Orthorhombic Cr2PdNi3P3 from first principles

Cr2PdNi3P3 was derived from FeNiP (P-62m) by replacing Fe by Pd, then replacing 66.7% of the Pd by Cr in an ordered pattern.

The geometry is from r2SCAN (our DFT code, 500 eV cutoff) under symmetry constraints. Values from the hybrid HSE06 (our DFT code) and PBEsol (our DFT code) follow a separate relaxation.

Computing times, on virtual CPUs of a shared AMD EPYC server
Method | k-points | One run
r2SCAN (our DFT code) | 6×6×9 | 2.6 min on 1 CPU
PBEsol (our DFT code) | 6×6×9 | 1.7 min on 1 CPU
TPSS (VASP) | 6×6×9 | not given
HSE06 (our DFT code) | 6×6×9 | 88 s on 12 CPUs
HSEsol (our DFT code) | 6×6×9 | 79 s on 12 CPUs
PBEsol+DMFT (w2dynamics) | 10×6×6 | not given
One run is the wall time to compute the 9-atom cell from scratch, at fixed geometry with those k-points, plus any analysis of its bands, orbitals and charges, which differs between methods. DMFT's k-points and times are for primitive cells, which can have fewer atoms, and one run covers its bands and all the iterations of its loop.

r2SCAN tends to overstate a metal's moments. The formation energy's elemental references include orthorhombic P. HSE06 tends to make a metal's bands too wide and its moments too large, so a GGA is often nearer to measurement. The density of states is a broadened average over interpolated bands, and can be 20% or more from the value at the Fermi level itself. Bulk Cr2PdNi3P3 was computed with parallel spins. At its relaxed geometry under PBEsol, the lower of two antiparallel starts ends within 15 meV per magnetic atom, so the true order is left open. That test may not hold for r2SCAN, which finds much larger moments.

Property | r2SCAN | HSE06 | PBEsol
Formation energy (eV/atom) | −0.557 | −0.597 | −0.575
Spin moment per atom (μB) | 0.59 | 0.60 | 0.33
Volume per atom (Å³) | 12.04 | 12.11 | 11.42
Bulk modulus (GPa) | n/a | n/a | 187
Density of states within 0.4 eV of E_F (states/eV per atom) | 0.47 | 0.25 | 0.67

It has no band gap in r2SCAN, and the states at the Fermi level are mainly Ni d and Cr d. It has none in HSE06 or HSEsol either. Dynamical mean-field theory (PBEsol+DMFT in w2dynamics; U = 4.5 eV and J = 0.7 eV on Cr d; U = 8.5 eV and J = 0.93 eV on Ni d; U = 5.1 eV and J = 0.7 eV on Pd d; a static U of 2 eV on P p) describes the paramagnet at 600 K. Such results depend on U and J, and some true Mott insulators stay metals. The paramagnet is a bad metal, in which d electrons of Cr scatter too strongly to form quasiparticles, so it has no mass enhancement. It has unscreened d moments of up to 2.2 μB.

At 0 K, r2SCAN finds no imaginary vibration at the zone centre. Its r2SCAN energy of mixing from PdNiP and CrNiP in the P-62m structure is −4 meV/atom.

Orthorhombic, Amm2 (No. 38), with a = 3.538 Å, b = 10.409 Å, c = 5.885 Å
P 2a (0, 0, 0.994), 4e (1/2, 0.3275, 0.004)
Cr 4d (0, 0.2989, 0.298)
Pd 2a (0, 0, 0.402)
Ni 4e (1/2, 0.1260, 0.128), 2b (1/2, 0, 0.746)